Crystal record: ZrCr4Si2 (P42/mnm)

The starting structure is that of ZrFe4Si2 (P42/mnm), with Fe replaced by Cr.

VASP relaxed the atoms and the lattice in PBE, with PBE PAW potentials (Si, Cr_pv, Zr_sv), a 520 eV cutoff, Gaussian smearing of 0.1 eV and 4×4×7 k-points along the computed cell's own vectors. The spins are collinear and spin–orbit coupling is left out, so no moment has an orbital part. An atom's moment is the part within a sphere round it, so the atoms' moments needn't add up to the cell's.

Computing times, on virtual CPUs of a shared Intel Xeon server
Method | k-points | Work | Runs | Total CPU time
PBE (VASP) | 4×4×7 | 1 cell of 14 atoms, relaxed | 7 | 7.4 h
A total includes any relaxation, mostly from another method's geometry, and further runs for band edges, spin states, other properties or references, whose cells and meshes can differ.

A machine-learned potential finds that the relaxed structure, once disturbed, distorts and gains about 48 meV per atom or more. The PBE formation energy is against the pure elements, each relaxed by the same method, and has no fitted corrections. In a test on known compounds, such values lay typically 0.05 eV per atom from measured enthalpies, and over 0.18 in one case of ten. It doesn't show whether the crystal is stable against other compounds.

The crystal is tetragonal (P42/mnm). Its 14-atom cell in JSON:
{"lattice_angstrom": [[6.8604, 0.0, 0.0], [0.0, 6.8604, 0.0], [0.0, 0.0, 4.0302]], "species": ["Si", "Si", "Si", "Si", "Cr", "Cr", "Cr", "Cr", "Cr", "Cr", "Cr", "Cr", "Zr", "Zr"], "fractional": [[0.2091, 0.7909, 0.0], [0.2909, 0.2909, 0.5], [0.7091, 0.7091, 0.5], [0.7909, 0.2091, 0.0], [0.6055, 0.1377, 0.5], [0.3945, 0.8623, 0.5], [0.1377, 0.6055, 0.5], [0.8623, 0.3945, 0.5], [0.1055, 0.3623, 0.0], [0.8945, 0.6377, 0.0], [0.6377, 0.8945, 0.0], [0.3623, 0.1055, 0.0], [0.5, 0.5, 0.0], [0.0, 0.0, 0.5]]}

Spin moments in μB, in the same order of atoms:
PBE: 0.00 0.00 0.00 0.00 0.00 0.00 0.00 0.00 0.00 0.00 0.00 0.00 0.00 0.00

Property | Method and value
Net spin moment of the 14-atom cell | PBE gives 0.00 μB
Formation energy | PBE gives −0.315 eV/atom
Volume | PBE gives 13.55 Å³ per atom

In PBE the state given has no atom with a moment of 0.1 μB or more, and no gap or one of under 0.1 eV. Its spins started with sizes of 3 μB on Cr. The crystal was first relaxed from a start with parallel spins, and two other patterns of signs were then tried at that geometry. Both ended with much the same moments as the first. An order that wasn't tried may lie lower. The relaxation kept the symmetry of the atoms and their starting spins. Any distortions of under 0.02 Å were then averaged out.